Hf3TiS4Se4 (Cm)

The starting structure is that of HfSe2 (P-3m1), with 1/2 of the Se replaced by S and 1/4 of the Hf replaced by Ti in one ordered arrangement.

The geometry is from HSE06+D3 (VASP, 450 eV cutoff) under symmetry constraints. Values from r2SCAN+D3(BJ) (our DFT code) and the machine-learned potential PET-OMAD-S+D3(BJ) follow a separate relaxation.

Computing times, on virtual CPUs of a shared AMD EPYC server
Method | k-points | One run
HSE06+D3 (VASP) | 4×4×4 | not given
r2SCAN+D3(BJ) (our DFT code) | 7×7×7 | 2.4 min on 4 CPUs
r2SCAN+rVV10 (our DFT code) | 7×7×7 | 2.4 min on 4 CPUs
MVS (VASP) | 7×7×7 | not given
HSE03 (our DFT code) | 4×4×4 | 3.2 min on 4 CPUs
PET-OMAD-S+D3(BJ) | n/a | under 1 s on 1 CPU
One run is the wall time to compute the 12-atom cell from scratch, at fixed geometry with those k-points, plus any analysis of its bands, orbitals and charges, which differs between methods. Semilocal runs correct the energies, forces and stresses of HSE06+D3 (VASP) and HSE03 (our DFT code) for a coarse k-mesh, and a single run's time leaves them out.

The formation energy's elemental references include the S8 molecule. HSE06+D3 (VASP): In tests on layered crystals, this functional mostly had a layer's own lattice within 1%, but put the layers 2 to 3% too far apart. The HSE06+D3 k-mesh is coarse, which can put its gap about 0.1 eV off.

The crystal is monoclinic (Cm). Its primitive cell in fractional coordinates:
a, b, c = 3.628, 7.181, 11.373 Å; α, β, γ = 81.65°, 99.18°, 104.63°
S 0.8883 0.4904 0.2862
S 0.3872 0.2573 0.517
S 0.8811 0.992 0.7702
S 0.1096 0.5025 0.7167
Ti 0.9984 0.495 0.5017
Se 0.1267 0.0224 0.2311
Se 0.6247 0.76 0.4894
Se 0.3696 0.7187 0.0206
Se 0.6252 0.2748 0.9756
Hf 0.9961 0.9969 0.9954
Hf 0.4992 0.7424 0.256
Hf 0.494 0.2478 0.7401

Method | Band gap (eV) | Formation energy (eV/atom) | Volume per atom (Å³) | Bulk modulus (GPa)
HSE06+D3 | 0.96 | n/a | 23.44 | n/a
r2SCAN+D3(BJ) | 0.43 | −1.638 | 23.12 | n/a
PET-OMAD-S+D3(BJ) | n/a | −1.443 | 20.69 | 46

In HSE06+D3 the gap is direct; the valence edge is mainly Se p and S p; the conduction edge is mainly Ti d. Local-orbital LDA in the program GPAW disagrees on the band gap, giving 0.10 eV. Rev-vdW-DF2 in the program VASP disagrees on the band gap, giving 0.18 eV.

At 0 K, rVV10 in our DFT code finds it unstable, with imaginary vibration at the zone centre (down to 89i cm⁻¹).